Relaxed structures: Sc2AlN3

In Sc2AlN3, every Sc atom was replaced by Ga or Y. Each began in the structure of Sc2AlN3, and the atoms and the lattice relaxed within its symmetry.

Sc2AlN3 (P-3m1), relaxed in rev-vdW-DF2 (CP2K):
{"group": "P-3m1", "cell": {"a": 3.093, "c": 7.523}, "sites": [["Al", "1a", 0, 0, 0], ["N", "1b", 0, 0, 0.5], ["N", "2d", "1/3", "2/3", 0.8494], ["Sc", "2d", "1/3", "2/3", 0.325]]}

Ga2AlN3 (P-3m1), relaxed in PBEsol (VASP):
{"group": "P-3m1", "cell": {"a": 2.945, "c": 7.218}, "sites": [["Al", "1a", 0, 0, 0], ["Ga", "2d", "1/3", "2/3", 0.3302], ["N", "1b", 0, 0, 0.5], ["N", "2d", "1/3", "2/3", 0.8418]]}

Ga2AlN3 (P-3m1), relaxed in rev-vdW-DF2 (CP2K):
{"group": "P-3m1", "cell": {"a": 2.973, "c": 7.292}, "sites": [["Al", "1a", 0, 0, 0], ["Ga", "2d", "1/3", "2/3", 0.3292], ["N", "1b", 0, 0, 0.5], ["N", "2d", "1/3", "2/3", 0.8434]]}

Y2AlN3 (P-3m1), relaxed in PBEsol (VASP):
{"group": "P-3m1", "cell": {"a": 3.283, "c": 7.902}, "sites": [["Al", "1a", 0, 0, 0], ["N", "1b", 0, 0, 0.5], ["N", "2d", "1/3", "2/3", 0.86], ["Y", "2d", "1/3", "2/3", 0.318]]}

Y2AlN3 (P-3m1), held on the lattice of Sc2AlN3, relaxed in PBEsol (VASP):
{"group": "P-3m1", "cell": {"a": 3.078, "c": 7.485}, "sites": [["Al", "1a", 0, 0, 0], ["N", "1b", 0, 0, 0.5], ["N", "2d", "1/3", "2/3", 0.8652], ["Y", "2d", "1/3", "2/3", 0.3159]]}
